Relaxed structures: LaLuGa2O6

In LaLuGa2O6, every Lu atom was replaced by Sc, Y or Bi. Each began in the structure of LaLuGa2O6, and the atoms and the lattice relaxed within its symmetry.

LaLuGa2O6 (I-42m), unstable to distortion according to a learned potential, relaxed in r2SCAN+rVV10:
{"group": "I-42m", "cell": {"a": 5.365, "c": 7.717}, "sites": [["Ga", "4d", 0, 0.5, 0.25], ["La", "2a", 0, 0, 0], ["Lu", "2b", 0, 0, 0.5], ["O", "4c", 0, 0.5, 0], ["O", "8i", 0.1844, 0.1844, 0.731]]}

LaScGa2O6 (I-42m), unstable to distortion according to a learned potential, relaxed in PBEsol:
{"group": "I-42m", "cell": {"a": 5.346, "c": 7.623}, "sites": [["Ga", "4d", 0, 0.5, 0.25], ["La", "2a", 0, 0, 0], ["O", "4c", 0, 0.5, 0], ["O", "8i", 0.1757, 0.1757, 0.7215], ["Sc", "2b", 0, 0, 0.5]]}

LaScGa2O6 (I-42m), unstable to distortion according to a learned potential, relaxed in r2SCAN+rVV10:
{"group": "I-42m", "cell": {"a": 5.342, "c": 7.625}, "sites": [["Ga", "4d", 0, 0.5, 0.25], ["La", "2a", 0, 0, 0], ["O", "4c", 0, 0.5, 0], ["O", "8i", 0.1775, 0.1775, 0.7218], ["Sc", "2b", 0, 0, 0.5]]}

LaYGa2O6 (I-42m), unstable to distortion according to a learned potential, relaxed in r2SCAN:
{"group": "I-42m", "cell": {"a": 5.403, "c": 7.758}, "sites": [["Ga", "4d", 0, 0.5, 0.25], ["La", "2a", 0, 0, 0], ["O", "4c", 0, 0.5, 0], ["O", "8i", 0.1874, 0.1874, 0.7361], ["Y", "2b", 0, 0, 0.5]]}

LaYGa2O6 (I-42m), unstable to distortion according to a learned potential, relaxed in r2SCAN+rVV10:
{"group": "I-42m", "cell": {"a": 5.384, "c": 7.748}, "sites": [["Ga", "4d", 0, 0.5, 0.25], ["La", "2a", 0, 0, 0], ["O", "4c", 0, 0.5, 0], ["O", "8i", 0.1877, 0.1877, 0.736], ["Y", "2b", 0, 0, 0.5]]}

LaBiGa2O6 (I-42m), unstable to distortion according to a learned potential, relaxed in r2SCAN:
{"group": "I-42m", "cell": {"a": 5.446, "c": 7.844}, "sites": [["Bi", "2b", 0, 0, 0.5], ["Ga", "4d", 0, 0.5, 0.25], ["La", "2a", 0, 0, 0], ["O", "4c", 0, 0.5, 0], ["O", "8i", 0.1946, 0.1946, 0.7445]]}

LaBiGa2O6 (I-42m), unstable to distortion according to a learned potential, relaxed in PBEsol:
{"group": "I-42m", "cell": {"a": 5.428, "c": 7.846}, "sites": [["Bi", "2b", 0, 0, 0.5], ["Ga", "4d", 0, 0.5, 0.25], ["La", "2a", 0, 0, 0], ["O", "4c", 0, 0.5, 0], ["O", "8i", 0.1925, 0.1925, 0.7458]]}

LaBiGa2O6 (I-42m), unstable to distortion according to a learned potential, relaxed in r2SCAN+rVV10:
{"group": "I-42m", "cell": {"a": 5.426, "c": 7.83}, "sites": [["Bi", "2b", 0, 0, 0.5], ["Ga", "4d", 0, 0.5, 0.25], ["La", "2a", 0, 0, 0], ["O", "4c", 0, 0.5, 0], ["O", "8i", 0.1951, 0.1951, 0.7445]]}
